Relaxed structures: Fe3Al

Films of Fe3Al were cut with (0001), (10-10) or (10-11) faces. Each has the bulk's composition, and bare surfaces. Indices refer to the conventional cell of the ordered crystal (P63/mmc). On the hexagonal axes of the simpler crystal in which Al and Fe aren't told apart, (0001) is of the type {0001}, (10-10) is of the type {10-10} and (10-11) is of the type {10-12}. The in-plane lattice was held at the bulk's, and all atoms relaxed.

Fe3Al (P63/mmc), spin-polarized, relaxed in r2SCAN:
{"group": "P6_3/mmc", "cell": {"a": 5.169, "c": 4.229}, "sites": [["Al", "2d", "1/3", "2/3", 0.75], ["Fe", "6h", 0.1591, 0.3181, 0.25]]}

Fe3Al (P63/mmc), spin-polarized, relaxed in PBEsol:
{"group": "P6_3/mmc", "cell": {"a": 5.106, "c": 4.115}, "sites": [["Al", "2d", "1/3", "2/3", 0.75], ["Fe", "6h", 0.1595, 0.319, 0.25]]}

The (0001) surface of Fe3Al (P63/mmc), 10.3 Å film, spin-polarized, relaxed in r2SCAN:
20
Lattice="5.1697 0 0 -2.5848 4.4771 0 0 0 21.2302" pbc="T T F"
Al 0 2.985 6.195
Fe 1.304 0.753 6.46
Fe 3.865 0.753 6.46
Fe 2.585 2.971 6.46
Fe 0 1.431 8.482
Fe -1.345 3.761 8.482
Fe 1.345 3.761 8.482
Al 2.585 1.492 8.571
Fe 1.224 0.707 10.615
Fe 3.946 0.707 10.615
Al 0 2.985 10.615
Fe 2.585 3.064 10.615
Fe 0 1.431 12.749
Al 2.585 1.492 12.659
Fe -1.345 3.761 12.749
Fe 1.345 3.761 12.749
Fe 1.304 0.753 14.77
Fe 3.865 0.753 14.77
Fe 2.585 2.971 14.77
Al 0 2.985 15.035

The (0001) surface of Fe3Al (P63/mmc), 10.3 Å film, spin-polarized, relaxed in PBEsol:
20
Lattice="5.1065 0 0 -2.5533 4.4224 0 0 0 21.2302" pbc="T T F"
Al 0 2.948 6.308
Fe 1.265 0.73 6.567
Fe 3.842 0.73 6.567
Fe 2.553 2.962 6.567
Fe 0 1.42 8.533
Fe -1.323 3.712 8.533
Fe 1.323 3.712 8.533
Al 2.553 1.474 8.611
Fe 1.209 0.698 10.615
Fe 3.897 0.698 10.615
Al 0 2.948 10.615
Fe 2.553 3.026 10.615
Al 2.553 1.474 12.62
Fe 0 1.42 12.697
Fe -1.323 3.712 12.697
Fe 1.323 3.712 12.697
Fe 1.265 0.73 14.663
Fe 3.842 0.73 14.663
Fe 2.553 2.962 14.663
Al 0 2.948 14.922

The (10-10) surface of Fe3Al (P63/mmc), 8.8 Å film, spin-polarized, relaxed in r2SCAN:
16
Lattice="5.1697 0 0 0 4.2293 0 0 0 20.3703" pbc="T T F"
Al 0 3.172 6.367
Fe 2.585 3.172 6.592
Fe 1.299 1.057 7.209
Fe 3.87 1.057 7.209
Fe 1.329 3.172 8.632
Fe 3.841 3.172 8.632
Fe 2.585 1.057 9.355
Al 0 1.057 9.462
Al 2.585 3.172 10.908
Fe 0 3.172 11.016
Fe 1.256 1.057 11.738
Fe 3.914 1.057 11.738
Fe 1.285 3.172 13.161
Fe 3.884 3.172 13.161
Fe 0 1.057 13.778
Al 2.585 1.057 14.004

The (10-10) surface of Fe3Al (P63/mmc), 8.8 Å film, spin-polarized, relaxed in PBEsol:
16
Lattice="5.1065 0 0 0 4.1146 0 0 0 20.3703" pbc="T T F"
Al 0 3.086 6.477
Fe 2.553 3.086 6.744
Fe 1.317 1.029 7.267
Fe 3.79 1.029 7.267
Fe 1.312 3.086 8.709
Fe 3.794 3.086 8.709
Al 0 1.029 9.447
Fe 2.553 1.029 9.384
Al 2.553 3.086 10.923
Fe 0 3.086 10.987
Fe 1.241 1.029 11.661
Fe 3.865 1.029 11.661
Fe 1.236 3.086 13.103
Fe 3.87 3.086 13.103
Fe 0 1.029 13.626
Al 2.553 1.029 13.893

The (10-11) surface of Fe3Al (P63/mmc), 9.0 Å film, spin-polarized, relaxed in r2SCAN:
24
Lattice="6.6791 0.0167 0 -2.0126 4.7618 0 0 0 21.4924" pbc="T T F"
Fe 1.959 2.216 6.563
Fe 0.942 4.622 6.563
Al 3.348 4.221 7.285
Fe 4.269 1.804 7.487
Fe 0.894 0.378 7.921
Al -0.105 2.762 7.89
Fe 3.288 0.027 8.929
Fe 2.311 2.339 8.929
Fe 5.566 0.996 9.467
Fe 4.593 3.298 9.467
Al 1.266 0.535 10.489
Fe 0.191 2.887 10.524
Fe 3.661 1.547 10.968
Al 2.585 3.899 11.003
Fe 5.938 1.153 12.025
Fe 4.964 3.455 12.025
Fe 1.54 2.095 12.563
Fe 0.563 4.407 12.563
Al 3.957 1.672 13.602
Fe 2.957 4.056 13.571
Fe -0.417 2.63 14.005
Al 0.503 0.213 14.207
Fe 1.892 2.218 14.929
Fe 0.897 4.573 14.929

The (10-11) surface of Fe3Al (P63/mmc), 9.0 Å film, spin-polarized, relaxed in PBEsol:
24
Lattice="6.558 -0.0002 0 -1.988 4.7036 0 0 0 21.4924" pbc="T T F"
Fe 1.916 2.16 6.661
Fe 0.896 4.572 6.661
Al 3.275 4.156 7.403
Fe 4.113 1.739 7.607
Fe 0.932 0.394 7.965
Al -0.13 2.717 7.952
Fe 2.232 2.312 9
Fe 1.226 4.693 9
Fe 5.475 0.976 9.495
Fe 4.516 3.247 9.495
Al 1.228 0.519 10.491
Fe 0.188 2.851 10.559
Fe 3.582 1.514 10.933
Al 2.543 3.847 11.001
Fe 5.813 1.119 11.997
Fe 4.853 3.389 11.997
Fe 1.538 2.053 12.493
Fe 0.556 4.376 12.493
Al 3.9 1.648 13.541
Fe 2.838 3.972 13.527
Fe -0.343 2.627 13.886
Al 0.495 0.209 14.089
Fe 1.855 2.206 14.831
Fe 0.887 4.497 14.831
